Relaxed structures: BiSbSTe2

A second layer was laid on a sheet of BiSbSTe2, in different stackings. The atoms and the in-plane lattice relaxed, and the threefold axis kept the layers from sliding.

A sheet of BiSbSTe2, relaxed in PBE+D3(BJ) (VASP):
5
Lattice="4.1744 0 0 -2.0872 3.6151 0 0 0 19.9158" pbc="T T F"
Te 0 2.41 6.476
Bi 2.087 1.205 8.303
S 0 0 10.058
Sb 0 2.41 11.695
Te 2.087 1.205 13.44

A sheet of BiSbSTe2, two layers, parallel, Te over Sb, relaxed in PBE+D3(BJ) (VASP):
10
Lattice="4.1727 0 0 -2.0863 3.6136 0 0 0 29.9379" pbc="T T F"
Te 0 2.409 6.476
Bi 2.086 1.205 8.304
S 0 0 10.058
Sb 0 2.409 11.69
Te 2.086 1.205 13.441
Te 0 2.409 16.492
Bi 2.086 1.205 18.327
S 0 0 20.078
Sb 0 2.409 21.714
Te 2.086 1.205 23.46

A sheet of BiSbSTe2, two layers, parallel, Te over Te, relaxed in PBE+D3(BJ) (VASP):
10
Lattice="4.1685 0 0 -2.0843 3.6101 0 0 0 30.6379" pbc="T T F"
Te 0 2.407 6.449
Bi 2.084 1.203 8.278
S 0 0 10.035
Sb 0 2.407 11.673
Te 2.084 1.203 13.426
Te 2.084 1.203 17.21
Bi 0 0 19.045
S 0 2.407 20.8
Sb 2.084 1.203 22.439
Te 0 0 24.186

A sheet of BiSbSTe2, two layers, turned 180°, Te over Sb, relaxed in PBE+D3(BJ) (VASP):
10
Lattice="4.1752 0 0 -2.0876 3.6159 0 0 0 29.9379" pbc="T T F"
Te 0 2.411 6.542
Bi 2.088 1.205 8.369
S 0 0 10.121
Sb 0 2.411 11.756
Te 2.088 1.205 13.507
Te 0 2.411 16.429
Bi 0 0 18.262
S 2.088 1.205 20.014
Sb 0 2.411 21.648
Te 0 0 23.392

A sheet of BiSbSTe2, two layers, turned 180°, Te over Te, relaxed in PBE+D3(BJ) (VASP):
10
Lattice="4.1697 0 0 -2.0849 3.6111 0 0 0 30.6379" pbc="T T F"
Te 0 2.407 6.443
Bi 2.085 1.204 8.271
S 0 0 10.028
Sb 0 2.407 11.663
Te 2.085 1.204 13.416
Te 2.085 1.204 17.22
Bi 0 2.407 19.054
S 0 0 20.808
Sb 2.085 1.204 22.446
Te 0 2.407 24.192
